Relaxed structures: LiScPtSi

Biaxial strain was applied to LiScPtSi in the (001) plane. Positive strain is tensile. The atoms and the rest of the lattice relaxed, so that the only stress is the imposed one.

LiScPtSi (F-43m), relaxed in r2SCAN (VASP):
{"group": "F-43m", "cell": {"a": 6.18}, "sites": [["Li", "4a", 0, 0, 0], ["Pt", "4b", 0, 0, 0.5], ["Sc", "4c", 0.25, 0.25, 0.25], ["Si", "4d", 0.25, 0.25, 0.75]]}

LiScPtSi (F-43m), relaxed in PBEsol (Quantum ESPRESSO):
{"group": "F-43m", "cell": {"a": 6.136}, "sites": [["Li", "4a", 0, 0, 0], ["Pt", "4b", 0, 0, 0.5], ["Sc", "4d", 0.25, 0.25, 0.75], ["Si", "4c", 0.25, 0.25, 0.25]]}

LiScPtSi (F-43m), relaxed in WC (GPAW):
{"group": "F-43m", "cell": {"a": 6.161}, "sites": [["Li", "4a", 0, 0, 0], ["Pt", "4b", 0, 0, 0.5], ["Sc", "4c", 0.25, 0.25, 0.25], ["Si", "4d", 0.25, 0.25, 0.75]]}

LiScPtSi (F-43m), -2% biaxial strain in the (001) plane, relaxed in r2SCAN (VASP):
{"group": "I-4m2", "cell": {"a": 4.282, "c": 6.325}, "sites": [["Li", "2a", 0, 0, 0], ["Pt", "2b", 0, 0, 0.5], ["Sc", "2d", 0, 0.5, 0.75], ["Si", "2c", 0, 0.5, 0.25]]}

LiScPtSi (F-43m), -2% biaxial strain in the (001) plane, relaxed in PBEsol (Quantum ESPRESSO):
{"group": "I-4m2", "cell": {"a": 4.252, "c": 6.283}, "sites": [["Li", "2a", 0, 0, 0], ["Pt", "2b", 0, 0, 0.5], ["Sc", "2d", 0, 0.5, 0.75], ["Si", "2c", 0, 0.5, 0.25]]}

LiScPtSi (F-43m), -2% biaxial strain in the (001) plane, relaxed in WC (GPAW):
{"group": "I-4m2", "cell": {"a": 4.269, "c": 6.311}, "sites": [["Li", "2a", 0, 0, 0], ["Pt", "2b", 0, 0, 0.5], ["Sc", "2d", 0, 0.5, 0.75], ["Si", "2c", 0, 0.5, 0.25]]}

LiScPtSi (F-43m), -1% biaxial strain in the (001) plane, relaxed in r2SCAN (VASP):
{"group": "I-4m2", "cell": {"a": 4.326, "c": 6.249}, "sites": [["Li", "2a", 0, 0, 0], ["Pt", "2b", 0, 0, 0.5], ["Sc", "2d", 0, 0.5, 0.75], ["Si", "2c", 0, 0.5, 0.25]]}

LiScPtSi (F-43m), -1% biaxial strain in the (001) plane, relaxed in PBEsol (Quantum ESPRESSO):
{"group": "I-4m2", "cell": {"a": 4.295, "c": 6.207}, "sites": [["Li", "2a", 0, 0, 0], ["Pt", "2b", 0, 0, 0.5], ["Sc", "2d", 0, 0.5, 0.75], ["Si", "2c", 0, 0.5, 0.25]]}

LiScPtSi (F-43m), -1% biaxial strain in the (001) plane, relaxed in WC (GPAW):
{"group": "I-4m2", "cell": {"a": 4.313, "c": 6.234}, "sites": [["Li", "2a", 0, 0, 0], ["Pt", "2b", 0, 0, 0.5], ["Sc", "2d", 0, 0.5, 0.75], ["Si", "2c", 0, 0.5, 0.25]]}

LiScPtSi (F-43m), +1% biaxial strain in the (001) plane, relaxed in r2SCAN (VASP):
{"group": "I-4m2", "cell": {"a": 4.413, "c": 6.114}, "sites": [["Li", "2a", 0, 0, 0], ["Pt", "2b", 0, 0, 0.5], ["Sc", "2d", 0, 0.5, 0.75], ["Si", "2c", 0, 0.5, 0.25]]}

LiScPtSi (F-43m), +1% biaxial strain in the (001) plane, relaxed in PBEsol (Quantum ESPRESSO):
{"group": "I-4m2", "cell": {"a": 4.382, "c": 6.07}, "sites": [["Li", "2a", 0, 0, 0], ["Pt", "2b", 0, 0, 0.5], ["Sc", "2d", 0, 0.5, 0.75], ["Si", "2c", 0, 0.5, 0.25]]}

LiScPtSi (F-43m), +1% biaxial strain in the (001) plane, relaxed in WC (GPAW):
{"group": "I-4m2", "cell": {"a": 4.4, "c": 6.093}, "sites": [["Li", "2a", 0, 0, 0], ["Pt", "2b", 0, 0, 0.5], ["Sc", "2d", 0, 0.5, 0.75], ["Si", "2c", 0, 0.5, 0.25]]}

LiScPtSi (F-43m), +2% biaxial strain in the (001) plane, relaxed in r2SCAN (VASP):
{"group": "I-4m2", "cell": {"a": 4.457, "c": 6.054}, "sites": [["Li", "2a", 0, 0, 0], ["Pt", "2b", 0, 0, 0.5], ["Sc", "2d", 0, 0.5, 0.75], ["Si", "2c", 0, 0.5, 0.25]]}

LiScPtSi (F-43m), +2% biaxial strain in the (001) plane, relaxed in PBEsol (Quantum ESPRESSO):
{"group": "I-4m2", "cell": {"a": 4.426, "c": 6.009}, "sites": [["Li", "2a", 0, 0, 0], ["Pt", "2b", 0, 0, 0.5], ["Sc", "2d", 0, 0.5, 0.75], ["Si", "2c", 0, 0.5, 0.25]]}

LiScPtSi (F-43m), +2% biaxial strain in the (001) plane, relaxed in WC (GPAW):
{"group": "I-4m2", "cell": {"a": 4.444, "c": 6.03}, "sites": [["Li", "2a", 0, 0, 0], ["Pt", "2b", 0, 0, 0.5], ["Sc", "2d", 0, 0.5, 0.75], ["Si", "2c", 0, 0.5, 0.25]]}

LiScPtSi (F-43m), +2% biaxial strain in the (001) plane, other dimensions held, relaxed in r2SCAN (VASP):
{"group": "I-4m2", "cell": {"a": 4.457, "c": 6.18}, "sites": [["Li", "2a", 0, 0, 0], ["Pt", "2b", 0, 0, 0.5], ["Sc", "2d", 0, 0.5, 0.75], ["Si", "2c", 0, 0.5, 0.25]]}

LiScPtSi (F-43m), +2% biaxial strain in the (001) plane, other dimensions held, relaxed in PBEsol (Quantum ESPRESSO):
{"group": "I-4m2", "cell": {"a": 4.426, "c": 6.136}, "sites": [["Li", "2a", 0, 0, 0], ["Pt", "2b", 0, 0, 0.5], ["Sc", "2d", 0, 0.5, 0.75], ["Si", "2c", 0, 0.5, 0.25]]}

LiScPtSi (F-43m), +2% biaxial strain in the (001) plane, other dimensions held, relaxed in WC (GPAW):
{"group": "I-4m2", "cell": {"a": 4.444, "c": 6.161}, "sites": [["Li", "2a", 0, 0, 0], ["Pt", "2b", 0, 0, 0.5], ["Sc", "2d", 0, 0.5, 0.75], ["Si", "2c", 0, 0.5, 0.25]]}
